Trigonal Mg2GdPt9 from first principles

This crystal was built from Mg2LaNi9 (R-3m) by replacing La by Gd, then replacing Ni by Pt.

The geometry is from PBEsol (VASP, 500 eV cutoff) under symmetry constraints. Single-point runs followed with the hybrid HSE06 (VASP). Values from the machine-learned potential PET-OMat-S follow a separate relaxation.

Computing times, on virtual CPUs of a shared AMD EPYC server
Method | k-points | One run
PBEsol (VASP) | 7×7×7 | 5.6 min on 16 CPUs
OFR2 (VASP) | 7×7×7 | 45 min on 16 CPUs
MS-B86bl (VASP) | 7×7×7 | 72 min on 16 CPUs
HSE06 (VASP) | 6×6×6 | 11 h on 16 CPUs
PET-OMat-S | n/a | under 1 s on 1 CPU
One run is the wall time to compute the 12-atom cell from scratch, at fixed geometry with those k-points, plus any analysis of its bands, orbitals and charges, which differs between methods. HSE06 (VASP) takes its exact exchange from every second k-point along each axis.

PBEsol: Without U the 4f levels lie too near the Fermi level. HSE06: An open 4f shell can settle in one of several states. HSE06 tends to make a metal's bands too wide and its moments too large, so a GGA is often nearer to measurement. The density of states is a broadened average over interpolated bands, and can be 20% or more from the value at the Fermi level itself. The spins were started parallel, and another order may lie lower.

The crystal is trigonal (R-3m). Its primitive cell in POSCAR format:
Mg2GdPt9
1.0
2.6306 4.5563 0
-2.6306 4.5563 0
0 -3.0375 8.6752
Mg Pt Gd
2 9 1
Direct
0.1446 0.1446 0.4337
0.8554 0.8554 0.5663
0.4116 0.9185 0.7418
0.4116 0.4116 0.7418
0.9185 0.4116 0.7418
0.5884 0.0815 0.2582
0.5884 0.5884 0.2582
0.6665 0.6665 0.9996
0.0815 0.5884 0.2582
0.5 0.5 0.5
0.3335 0.3335 0.0004
0 0 0

Formation energy (eV/atom): PBEsol gives −0.605, PET-OMat-S gives −0.632
Spin moment per atom (μB): PBEsol gives 0.58, HSE06 gives 0.59
Volume per atom (Å³): PBEsol gives 17.33, PET-OMat-S gives 17.98
Bulk modulus (GPa): PET-OMat-S gives 164
Density of states within 0.4 eV of E_F (states/eV per atom): PBEsol gives 0.66, HSE06 gives 0.48

It has no band gap in PBEsol, and the states at the Fermi level are mainly Pt d. It has none in HSE06 either.

At 0 K, PET-OMat-S finds a vibration that is very soft or unstable.